Relaxed structures: PtNiSi2

Biaxial strain was applied to PtNiSi2 in the (001) plane. Positive strain is tensile. Indices refer to the conventional cell of the ordered crystal (Pmn21). The atoms and the rest of the lattice relaxed, so that the only stress is the imposed one.

PtNiSi2 (Pmn21), -0.8% biaxial strain in the (001) plane, relaxed in LDA (VASP):
{"group": "Pmn2_1", "cell": {"a": 3.458, "b": 5.276, "c": 5.773}, "sites": [["Ni", "2a", 0, 0.7543, 0.8074], ["Pt", "2a", 0, 0.259, 0.6857], ["Si", "2a", 0, 0.4203, 0.088], ["Si", "2a", 0, 0.9292, 0.4189]]}

PtNiSi2 (Pmn21), -1.6% biaxial strain in the (001) plane, relaxed in LDA (VASP):
{"group": "Pmn2_1", "cell": {"a": 3.43, "b": 5.233, "c": 5.825}, "sites": [["Ni", "2a", 0, 0.755, 0.8075], ["Pt", "2a", 0, 0.2594, 0.6865], ["Si", "2a", 0, 0.4193, 0.0862], ["Si", "2a", 0, 0.9304, 0.4198]]}

PtNiSi2 (Pmn21), -2.4% biaxial strain in the (001) plane, relaxed in LDA (VASP):
{"group": "Pmn2_1", "cell": {"a": 3.402, "b": 5.19, "c": 5.88}, "sites": [["Ni", "2a", 0, 0.7556, 0.8076], ["Pt", "2a", 0, 0.2597, 0.6873], ["Si", "2a", 0, 0.4183, 0.0844], ["Si", "2a", 0, 0.9318, 0.4207]]}

PtNiSi2 (Pmn21), -2.4% biaxial strain in the (001) plane, other dimensions held, relaxed in LDA (VASP):
{"group": "Pmn2_1", "cell": {"a": 3.402, "b": 5.19, "c": 5.724}, "sites": [["Ni", "2a", 0, 0.757, 0.809], ["Pt", "2a", 0, 0.2617, 0.6839], ["Si", "2a", 0, 0.4159, 0.0878], ["Si", "2a", 0, 0.9281, 0.4192]]}
